Relaxed structures: CaSi

In CaSi, every Ca atom was replaced by Sc, Sr or Ba. Each began in the structure of CaSi, and the atoms and the lattice relaxed within its symmetry.

CaSi (Cmcm), relaxed in RPBE (SIESTA):
{"group": "Cmcm", "cell": {"a": 4.582, "b": 10.859, "c": 3.925}, "sites": [["Ca", "4c", 0, 0.139, 0.75], ["Si", "4c", 0, 0.4309, 0.75]]}

ScSi (Cmcm), relaxed in PBE (VASP):
{"group": "Cmcm", "cell": {"a": 3.999, "b": 9.915, "c": 3.667}, "sites": [["Sc", "4c", 0, 0.1391, 0.75], ["Si", "4c", 0, 0.4189, 0.75]]}

ScSi (Cmcm), relaxed in RPBE (SIESTA):
{"group": "Cmcm", "cell": {"a": 4.022, "b": 9.979, "c": 3.686}, "sites": [["Sc", "4c", 0, 0.1394, 0.75], ["Si", "4c", 0, 0.4189, 0.75]]}

SrSi (Cmcm), relaxed in RPBE (SIESTA):
{"group": "Cmcm", "cell": {"a": 4.855, "b": 11.515, "c": 4.09}, "sites": [["Si", "4c", 0, 0.4359, 0.75], ["Sr", "4c", 0, 0.139, 0.75]]}

BaSi (Cmcm), relaxed in RPBE (SIESTA):
{"group": "Cmcm", "cell": {"a": 5.071, "b": 12.27, "c": 4.209}, "sites": [["Ba", "4c", 0, 0.1385, 0.75], ["Si", "4c", 0, 0.442, 0.75]]}

SrSi (Cmcm), held on the lattice of CaSi, relaxed in PBE (VASP):
{"group": "Cmcm", "cell": {"a": 4.535, "b": 10.747, "c": 3.898}, "sites": [["Si", "4c", 0, 0.435, 0.75], ["Sr", "4c", 0, 0.1431, 0.75]]}

SrSi (Cmcm), held on the lattice of CaSi, relaxed in r2SCAN (our DFT code):
{"group": "Cmcm", "cell": {"a": 4.545, "b": 10.69, "c": 3.903}, "sites": [["Si", "4c", 0, 0.4353, 0.75], ["Sr", "4c", 0, 0.1423, 0.75]]}

SrSi (Cmcm), held on the lattice of CaSi, relaxed in RPBE (SIESTA):
{"group": "Cmcm", "cell": {"a": 4.582, "b": 10.859, "c": 3.925}, "sites": [["Si", "4c", 0, 0.4345, 0.75], ["Sr", "4c", 0, 0.1425, 0.75]]}
